Relaxed structures: ScNbGa2

Films of ScNbGa2 with (110) faces were cut to different thicknesses. Each has the bulk's composition, and bare surfaces. The in-plane lattice was held at the bulk's, and all atoms relaxed.

The (110) surface of ScNbGa2 (P4/mmm), 4.1 Å film, relaxed in PBEsol (GPAW):
8
Lattice="8.0824 0 0 0 4.0846 0 0 0 15.0398" pbc="T T F"
Sc 0 2.042 6.273
Ga 2.027 0 6.558
Ga 6.056 0 6.558
Nb 4.041 2.042 6.598
Nb 4.041 0 8.442
Ga 2.027 2.042 8.482
Ga 6.056 2.042 8.482
Sc 0 0 8.767

The (110) surface of ScNbGa2 (P4/mmm), 6.1 Å film, relaxed in PBEsol (GPAW):
12
Lattice="8.0824 0 0 0 4.0846 0 0 0 17.0793" pbc="T T F"
Sc 0 2.042 6.302
Ga 2.099 0 6.473
Ga 5.984 0 6.473
Nb 4.041 2.042 6.681
Sc 0 0 8.54
Nb 4.041 0 8.54
Ga 1.994 2.042 8.54
Ga 6.088 2.042 8.54
Nb 4.041 2.042 10.398
Ga 2.099 0 10.607
Ga 5.984 0 10.607
Sc 0 2.042 10.778

The (110) surface of ScNbGa2 (P4/mmm), 8.2 Å film, relaxed in PBEsol (GPAW):
16
Lattice="8.0824 0 0 0 4.0846 0 0 0 19.1188" pbc="T T F"
Sc 0 2.042 6.306
Ga 2.104 0 6.469
Ga 5.978 0 6.469
Nb 4.041 2.042 6.655
Sc 0 0 8.529
Ga 2.023 2.042 8.499
Ga 6.06 2.042 8.499
Nb 4.041 0 8.576
Nb 4.041 2.042 10.542
Ga 2.023 0 10.619
Ga 6.06 0 10.619
Sc 0 2.042 10.589
Nb 4.041 0 12.463
Ga 2.104 2.042 12.649
Ga 5.978 2.042 12.649
Sc 0 0 12.813

The (110) surface of ScNbGa2 (P4/mmm), 10.2 Å film, relaxed in PBEsol (GPAW):
20
Lattice="8.0824 0 0 0 4.0846 0 0 0 21.1583" pbc="T T F"
Sc 0 2.042 6.307
Ga 2.103 0 6.468
Ga 5.98 0 6.468
Nb 4.041 2.042 6.659
Sc 0 0 8.515
Ga 2.028 2.042 8.493
Ga 6.055 2.042 8.493
Nb 4.041 0 8.576
Ga 2.054 0 10.579
Ga 6.028 0 10.579
Sc 0 2.042 10.579
Nb 4.041 2.042 10.579
Sc 0 0 12.643
Nb 4.041 0 12.583
Ga 2.028 2.042 12.666
Ga 6.055 2.042 12.666
Nb 4.041 2.042 14.5
Ga 2.103 0 14.69
Ga 5.98 0 14.69
Sc 0 2.042 14.851
